Relaxed structures: CdO

In CdO, one O atom in 16 was replaced by N, F or P. All runs used one cell of 32 atoms, in which the atoms and the lattice relaxed.

N substituting for O in CdO (Fm-3m), 1 in 16, spin-polarized, relaxed in PBE (VASP):
{"group": "Im-3m", "cell": {"a": 9.567}, "sites": [["Cd", "8c", 0.25, 0.25, 0.25], ["Cd", "12d", 0, 0.25, 0.5], ["Cd", "12e", 0, 0, 0.2482], ["N", "2a", 0, 0, 0], ["O", "6b", 0, 0, 0.5], ["O", "24h", 0, 0.2515, 0.2515]]}

F substituting for O in CdO (Fm-3m), 1 in 16, relaxed in PBE (VASP):
{"group": "Im-3m", "cell": {"a": 9.607}, "sites": [["Cd", "8c", 0.25, 0.25, 0.25], ["Cd", "12d", 0, 0.25, 0.5], ["Cd", "12e", 0, 0, 0.2588], ["F", "2a", 0, 0, 0], ["O", "6b", 0, 0, 0.5], ["O", "24h", 0, 0.2477, 0.2477]]}

P substituting for O in CdO (Fm-3m), 1 in 16, spin-polarized, relaxed in PBE (VASP):
{"group": "Im-3m", "cell": {"a": 9.67}, "sites": [["Cd", "8c", 0.25, 0.25, 0.25], ["Cd", "12d", 0, 0.25, 0.5], ["Cd", "12e", 0, 0, 0.2642], ["O", "6b", 0, 0, 0.5], ["O", "24h", 0, 0.2547, 0.2547], ["P", "2a", 0, 0, 0]]}

P substituting for O in CdO (Fm-3m), 1 in 16, spin-polarized, relaxed in r2SCAN (GPAW):
{"group": "Im-3m", "cell": {"a": 9.521}, "sites": [["Cd", "8c", 0.25, 0.25, 0.25], ["Cd", "12d", 0, 0.25, 0.5], ["Cd", "12e", 0, 0, 0.2647], ["O", "6b", 0, 0, 0.5], ["O", "24h", 0, 0.2549, 0.2549], ["P", "2a", 0, 0, 0]]}

P substituting for O in CdO (Fm-3m), 1 in 16, spin-polarized, relaxed in PBEsol (SIESTA):
{"group": "Im-3m", "cell": {"a": 9.509}, "sites": [["Cd", "8c", 0.25, 0.25, 0.25], ["Cd", "12d", 0, 0.25, 0.5], ["Cd", "12e", 0, 0, 0.2641], ["O", "6b", 0, 0, 0.5], ["O", "24h", 0, 0.2543, 0.2543], ["P", "2a", 0, 0, 0]]}
